Relaxed structures: HfPtSe3Te

The amount of P in a sheet of HfPtSe3Te was varied, by putting it in place of one Te atom (next to 1 Hf and 2 Pt) in cells of 36 and 24 atoms. In each cell the atoms and the in-plane lattice relaxed.

A sheet of HfPtSe3Te, relaxed in PBEsol (VASP):
12
Lattice="12.2544 0 0 0 3.7235 0 0 0 16.6578" pbc="T T F"
Se 1.051 1.862 6.488
Se 7.142 1.862 6.603
Se 10.029 0 6.999
Se 3.951 0 7.145
Hf 0.252 0 8.124
Hf 6.446 0 8.246
Pt 2.849 1.862 8.424
Pt 9.045 1.862 8.396
Se 11.244 1.862 9.642
Se 2.027 0 9.963
Te 5.019 1.862 9.984
Te 8.344 0 10.226

P substituting for Te (next to 1 Hf and 2 Pt) in a sheet of HfPtSe3Te, 16.7% P, relaxed in PBEsol (VASP):
36
Lattice="12.2083 0 0 0 11.0706 0 0 0 16.6578" pbc="T T F"
Se 1.036 1.858 6.519
Se 7.118 1.871 6.534
Se 1.036 9.213 6.519
Se 7.118 9.199 6.534
Se 1.062 5.535 6.56
Se 7.145 5.535 6.61
Se 9.998 0 6.925
Se 10.011 3.745 6.992
Se 10.011 7.326 6.992
Se 3.93 0 7.153
Se 3.938 3.691 7.16
Se 3.938 7.379 7.16
Hf 0.233 0 8.149
Hf 6.489 0 8.18
Hf 0.221 3.681 8.185
Hf 6.436 3.679 8.242
Hf 0.221 7.389 8.185
Hf 6.436 7.392 8.242
Pt 8.983 1.808 8.337
Pt 8.983 9.262 8.337
Pt 9.005 5.535 8.444
Pt 2.841 1.842 8.454
Pt 2.85 5.535 8.468
Pt 2.841 9.229 8.454
Se 11.127 1.805 9.672
Se 11.178 5.535 9.717
Se 11.127 9.266 9.672
P 8.348 0 9.842
Se 2.01 0 9.998
Te 5.036 1.81 9.989
Se 2.023 3.683 10.015
Te 5.018 5.535 10.018
Se 2.023 7.388 10.015
Te 5.036 9.26 9.989
Te 8.314 3.613 10.23
Te 8.314 7.457 10.23

P substituting for Te (next to 1 Hf and 2 Pt) in a sheet of HfPtSe3Te, 25% P, relaxed in PBEsol (VASP):
24
Lattice="12.1479 0 0 0 7.3612 0 0 0 16.6578" pbc="T T F"
Se 7.087 1.844 6.54
Se 7.087 5.517 6.54
Se 1.037 1.846 6.559
Se 1.037 5.515 6.559
Se 9.973 3.681 6.937
Se 9.956 0 6.955
Se 3.917 0 7.163
Se 3.91 3.681 7.152
Hf 0.239 0 8.199
Hf 6.454 0 8.219
Hf 0.178 3.681 8.202
Hf 6.416 3.681 8.21
Pt 8.932 1.806 8.356
Pt 8.932 5.555 8.356
Pt 2.834 1.839 8.473
Pt 2.834 5.522 8.473
Se 11.06 1.807 9.715
Se 11.06 5.554 9.715
P 8.318 0 9.877
Se 2.027 0 10.035
Te 5.026 1.834 10.013
Se 2.002 3.681 10.027
Te 5.026 5.527 10.013
Te 8.284 3.681 10.198
